LuScGe2O7 (C2)

LuScGe2O7 was built from LuScSi2O7 (C2; itself made from Lu2Si2O7 by substitution) by replacing Si by Ge.

Method
PBEsol: plane-wave DFT, gave the structure
HSE06: hybrid DFT, at the PBEsol geometry
MACE-MPA-0: machine-learned potential, relaxed for itself
r2SCAN: meta-GGA DFT, at the PBEsol geometry

Computing times, on virtual CPUs of a shared Intel Xeon (Granite Rapids) server
Method | k-points | One run
PBEsol | 5×5×6 | 2.4 min on 1 CPU
r2SCAN | 5×5×6 | 72 s on 1 CPU
HSE06 | 3×3×3 | 2.1 min on 2 CPUs
MACE-MPA-0 | n/a | under 1 s on 1 CPU
One run is the wall time to compute the 11-atom cell from scratch, at fixed geometry with those k-points, plus any analysis of its bands, orbitals and charges, which differs between methods.

Structure
data_LuScGe2O7
_symmetry_space_group_name_H-M 'C2'
_symmetry_Int_Tables_number 5
_cell_length_a 6.7
_cell_length_b 8.804
_cell_length_c 4.907
_cell_angle_alpha 90
_cell_angle_beta 101.89
_cell_angle_gamma 90
loop_
_atom_site_label
_atom_site_fract_x
_atom_site_fract_y
_atom_site_fract_z
O1 0.2559 0.8404 0.2029
O2 0.2205 0.1681 0.2117
O3 0 0.9484 0.5
O4 0.0943 0.5071 0.2698
Ge1 0.2319 0.0007 0.4089
Sc1 0 0.3162 0
Lu1 0 0.7028 0

Lu has 6 O at 2.17 to 2.34 Å; Sc has 6 O at 2.08 to 2.15 Å; Ge has 4 O at 1.76 Å.

Properties
Band gap (eV): PBEsol gives 3.98, HSE06 gives 5.88, r2SCAN gives 4.69
Formation energy (eV/atom): PBEsol gives −2.623, MACE-MPA-0 gives −2.768
Volume per atom (Å³): PBEsol gives 12.87, MACE-MPA-0 gives 13.22
Bulk modulus (GPa): MACE-MPA-0 gives 140
Harmonic-mean electron mass (m_e): PBEsol gives 0.447, r2SCAN gives 0.461

In PBEsol the valence edge is mainly O p.

Stability
At 0 K, MACE-MPA-0 finds no imaginary vibration in a supercell of 22 atoms.